Relaxed structures: Ta3Zn2N

In Ta3Zn2N, one N atom in 4 was replaced by C, P or Se. All runs used one cell of 24 atoms, in which the atoms and the lattice relaxed.

Ta3Zn2N (P4132), relaxed in vdW-DF3-opt2 (Quantum ESPRESSO):
{"group": "P4_132", "cell": {"a": 6.945}, "sites": [["N", "4a", 0.125, 0.625, 0.875], ["Ta", "12d", 0.0424, 0.875, 0.7076], ["Zn", "8c", 0.0711, 0.0711, 0.0711]]}

Ta3Zn2N (P4132), relaxed in r2SCAN+D3(BJ) (our DFT code):
{"group": "P4_132", "cell": {"a": 6.921}, "sites": [["N", "4a", 0.125, 0.625, 0.875], ["Ta", "12d", 0.0426, 0.875, 0.7074], ["Zn", "8c", 0.0716, 0.0716, 0.0716]]}

C substituting for N in Ta3Zn2N (P4132), 1 in 4, relaxed in r2SCAN (our DFT code):
{"group": "R32", "cell": {"a": 9.863, "c": 12.041}, "sites": [["C", "3a", 0, 0, 0], ["N", "9e", 0, 0.2487, 0.5], ["Ta", "9d", 0, 0.4172, 0], ["Ta", "9e", 0, 0.8331, 0.5], ["Ta", "18f", 0.0553, 0.1948, 0.112], ["Zn", "6c", 0, 0, 0.3034], ["Zn", "18f", 0.0481, 0.596, 0.3991]]}

C substituting for N in Ta3Zn2N (P4132), 1 in 4, relaxed in PBEsol (our DFT code):
{"group": "R32", "cell": {"a": 9.809, "c": 11.983}, "sites": [["C", "3a", 0, 0, 0], ["N", "9e", 0, 0.2488, 0.5], ["Ta", "9d", 0, 0.417, 0], ["Ta", "9e", 0, 0.8329, 0.5], ["Ta", "18f", 0.0554, 0.1948, 0.1123], ["Zn", "6c", 0, 0, 0.3041], ["Zn", "18f", 0.0474, 0.5949, 0.3987]]}

C substituting for N in Ta3Zn2N (P4132), 1 in 4, relaxed in vdW-DF3-opt2 (Quantum ESPRESSO):
{"group": "R32", "cell": {"a": 9.85, "c": 12.031}, "sites": [["C", "3a", 0, 0, 0], ["N", "9e", 0, 0.2489, 0.5], ["Ta", "9d", 0, 0.417, 0], ["Ta", "9e", 0, 0.8328, 0.5], ["Ta", "18f", 0.0556, 0.1946, 0.1122], ["Zn", "6c", 0, 0, 0.3042], ["Zn", "18f", 0.0474, 0.5948, 0.3987]]}

C substituting for N in Ta3Zn2N (P4132), 1 in 4, relaxed in r2SCAN+D3(BJ) (our DFT code):
{"group": "R32", "cell": {"a": 9.82, "c": 11.988}, "sites": [["C", "3a", 0, 0, 0], ["N", "9e", 0, 0.2487, 0.5], ["Ta", "9d", 0, 0.4174, 0], ["Ta", "9e", 0, 0.8328, 0.5], ["Ta", "18f", 0.0553, 0.1947, 0.1122], ["Zn", "6c", 0, 0, 0.3037], ["Zn", "18f", 0.0479, 0.5957, 0.399]]}

P substituting for N in Ta3Zn2N (P4132), 1 in 4, relaxed in r2SCAN (our DFT code):
{"group": "R32", "cell": {"a": 10.003, "c": 12.197}, "sites": [["N", "9e", 0, 0.2407, 0.5], ["P", "3a", 0, 0, 0], ["Ta", "9d", 0, 0.4195, 0], ["Ta", "9e", 0, 0.8327, 0.5], ["Ta", "18f", 0.0542, 0.2058, 0.1204], ["Zn", "6c", 0, 0, 0.3044], ["Zn", "18f", 0.0475, 0.5954, 0.3984]]}

P substituting for N in Ta3Zn2N (P4132), 1 in 4, relaxed in PBEsol (our DFT code):
{"group": "R32", "cell": {"a": 9.953, "c": 12.133}, "sites": [["N", "9e", 0, 0.2407, 0.5], ["P", "3a", 0, 0, 0], ["Ta", "9d", 0, 0.4193, 0], ["Ta", "9e", 0, 0.8327, 0.5], ["Ta", "18f", 0.0542, 0.2057, 0.1209], ["Zn", "6c", 0, 0, 0.305], ["Zn", "18f", 0.0466, 0.5943, 0.3981]]}

P substituting for N in Ta3Zn2N (P4132), 1 in 4, relaxed in vdW-DF3-opt2 (Quantum ESPRESSO):
{"group": "R32", "cell": {"a": 9.995, "c": 12.182}, "sites": [["N", "9e", 0, 0.2405, 0.5], ["P", "3a", 0, 0, 0], ["Ta", "9d", 0, 0.4194, 0], ["Ta", "9e", 0, 0.8325, 0.5], ["Ta", "18f", 0.0542, 0.2056, 0.121], ["Zn", "6c", 0, 0, 0.3053], ["Zn", "18f", 0.0468, 0.5943, 0.398]]}

P substituting for N in Ta3Zn2N (P4132), 1 in 4, relaxed in r2SCAN+D3(BJ) (our DFT code):
{"group": "R32", "cell": {"a": 9.956, "c": 12.144}, "sites": [["N", "9e", 0, 0.2408, 0.5], ["P", "3a", 0, 0, 0], ["Ta", "9d", 0, 0.4196, 0], ["Ta", "9e", 0, 0.8324, 0.5], ["Ta", "18f", 0.0542, 0.2054, 0.1207], ["Zn", "6c", 0, 0, 0.3047], ["Zn", "18f", 0.0471, 0.595, 0.3982]]}

P substituting for N in Ta3Zn2N (P4132), 1 in 4, relaxed in PBE0 (our DFT code):
{"group": "R32", "cell": {"a": 10.021, "c": 12.206}, "sites": [["N", "9e", 0, 0.2408, 0.5], ["P", "3a", 0, 0, 0], ["Ta", "9d", 0, 0.4194, 0], ["Ta", "9e", 0, 0.8333, 0.5], ["Ta", "18f", 0.0547, 0.2067, 0.1195], ["Zn", "6c", 0, 0, 0.3042], ["Zn", "18f", 0.0474, 0.5952, 0.3988]]}

Se substituting for N in Ta3Zn2N (P4132), 1 in 4, relaxed in r2SCAN (our DFT code):
{"group": "R32", "cell": {"a": 10.044, "c": 12.273}, "sites": [["N", "9e", 0, 0.2383, 0.5], ["Se", "3a", 0, 0, 0], ["Ta", "9d", 0, 0.421, 0], ["Ta", "9e", 0, 0.8323, 0.5], ["Ta", "18f", 0.0537, 0.2088, 0.1252], ["Zn", "6c", 0, 0, 0.3042], ["Zn", "18f", 0.0469, 0.5948, 0.3981]]}

Se substituting for N in Ta3Zn2N (P4132), 1 in 4, relaxed in PBEsol (our DFT code):
{"group": "R32", "cell": {"a": 9.995, "c": 12.199}, "sites": [["N", "9e", 0, 0.2382, 0.5], ["Se", "3a", 0, 0, 0], ["Ta", "9d", 0, 0.4206, 0], ["Ta", "9e", 0, 0.8326, 0.5], ["Ta", "18f", 0.0532, 0.2086, 0.1254], ["Zn", "6c", 0, 0, 0.3048], ["Zn", "18f", 0.0462, 0.5941, 0.3977]]}

Se substituting for N in Ta3Zn2N (P4132), 1 in 4, relaxed in vdW-DF3-opt2 (Quantum ESPRESSO):
{"group": "R32", "cell": {"a": 10.033, "c": 12.255}, "sites": [["N", "9e", 0, 0.2382, 0.5], ["Se", "3a", 0, 0, 0], ["Ta", "9d", 0, 0.421, 0], ["Ta", "9e", 0, 0.8321, 0.5], ["Ta", "18f", 0.0534, 0.2084, 0.1257], ["Zn", "6c", 0, 0, 0.305], ["Zn", "18f", 0.0462, 0.5937, 0.3975]]}

Se substituting for N in Ta3Zn2N (P4132), 1 in 4, relaxed in r2SCAN+D3(BJ) (our DFT code):
{"group": "R32", "cell": {"a": 9.996, "c": 12.22}, "sites": [["N", "9e", 0, 0.2384, 0.5], ["Se", "3a", 0, 0, 0], ["Ta", "9d", 0, 0.4211, 0], ["Ta", "9e", 0, 0.832, 0.5], ["Ta", "18f", 0.0535, 0.2082, 0.1255], ["Zn", "6c", 0, 0, 0.3046], ["Zn", "18f", 0.0465, 0.5944, 0.3979]]}
